Relaxed structures: MgIn2HfO6

In MgIn2HfO6, one Mg atom in 4 was replaced by Sb or Bi. All runs used one cell of 40 atoms, in which the atoms and the lattice relaxed.

Sb substituting for Mg in MgIn2HfO6 (P-3m1), 1 in 4, relaxed in r2SCAN:
{"group": "P-3m1", "cell": {"a": 7.006, "c": 12.173}, "sites": [["Hf", "1a", 0, 0, 0], ["Hf", "3e", 0, 0.5, 0], ["In", "2d", "1/3", "2/3", 0.7486], ["In", "6i", 0.1678, 0.3357, 0.2489], ["Mg", "3f", 0, 0.5, 0.5], ["O", "2c", 0, 0, 0.2036], ["O", "2d", "1/3", "2/3", 0.5833], ["O", "2d", "1/3", "2/3", 0.9386], ["O", "6i", 0.0005, 0.5002, 0.8012], ["O", "6i", 0.166, 0.332, 0.0625], ["O", "6i", 0.1737, 0.3474, 0.4164], ["Sb", "1b", 0, 0, 0.5]]}

Sb substituting for Mg in MgIn2HfO6 (P-3m1), 1 in 4, relaxed in PBEsol:
{"group": "P-3m1", "cell": {"a": 6.994, "c": 12.16}, "sites": [["Hf", "1a", 0, 0, 0], ["Hf", "3e", 0, 0.5, 0], ["In", "2d", "1/3", "2/3", 0.748], ["In", "6i", 0.1677, 0.3355, 0.249], ["Mg", "3f", 0, 0.5, 0.5], ["O", "2c", 0, 0, 0.2018], ["O", "2d", "1/3", "2/3", 0.5822], ["O", "2d", "1/3", "2/3", 0.9385], ["O", "6i", 0.0006, 0.5003, 0.8021], ["O", "6i", 0.1661, 0.3322, 0.0624], ["O", "6i", 0.1734, 0.3468, 0.4168], ["Sb", "1b", 0, 0, 0.5]]}

Bi substituting for Mg in MgIn2HfO6 (P-3m1), 1 in 4, relaxed in r2SCAN:
{"group": "P3m1", "cell": {"a": 7.011, "c": 12.243}, "sites": [["Bi", "1c", "2/3", "1/3", 0.49], ["Hf", "1c", "2/3", "1/3", 0.9799], ["Hf", "3d", 0.1683, 0.3365, 0.0051], ["In", "1a", 0, 0, 0.7414], ["In", "1b", "1/3", "2/3", 0.2487], ["In", "3d", 0.009, 0.5045, 0.7497], ["In", "3d", 0.3285, 0.1642, 0.2481], ["Mg", "3d", 0.1623, 0.3247, 0.4983], ["O", "1a", 0, 0, 0.579], ["O", "1a", 0, 0, 0.9623], ["O", "1b", "1/3", "2/3", 0.0714], ["O", "1b", "1/3", "2/3", 0.4114], ["O", "1c", "2/3", "1/3", 0.2531], ["O", "1c", "2/3", "1/3", 0.8005], ["O", "3d", 0.0188, 0.5094, 0.5833], ["O", "3d", 0.0203, 0.5102, 0.9347], ["O", "3d", 0.1604, 0.3208, 0.8007], ["O", "3d", 0.1633, 0.3267, 0.193], ["O", "3d", 0.3014, 0.1507, 0.414], ["O", "3d", 0.3677, 0.1839, 0.0635]]}

Bi substituting for Mg in MgIn2HfO6 (P-3m1), 1 in 4, relaxed in PBEsol:
{"group": "P3m1", "cell": {"a": 7.002, "c": 12.216}, "sites": [["Bi", "1c", "2/3", "1/3", 0.4886], ["Hf", "1c", "2/3", "1/3", 0.9795], ["Hf", "3d", 0.1682, 0.3365, 0.0046], ["In", "1a", 0, 0, 0.7411], ["In", "1b", "1/3", "2/3", 0.249], ["In", "3d", 0.0092, 0.5046, 0.7493], ["In", "3d", 0.3279, 0.164, 0.2481], ["Mg", "3d", 0.163, 0.3261, 0.4985], ["O", "1a", 0, 0, 0.5784], ["O", "1a", 0, 0, 0.9628], ["O", "1b", "1/3", "2/3", 0.0711], ["O", "1b", "1/3", "2/3", 0.4123], ["O", "1c", "2/3", "1/3", 0.2561], ["O", "1c", "2/3", "1/3", 0.8004], ["O", "3d", 0.0199, 0.51, 0.5827], ["O", "3d", 0.0202, 0.5101, 0.9346], ["O", "3d", 0.1602, 0.3203, 0.8023], ["O", "3d", 0.1635, 0.327, 0.1921], ["O", "3d", 0.3013, 0.1507, 0.4146], ["O", "3d", 0.3681, 0.184, 0.0633]]}
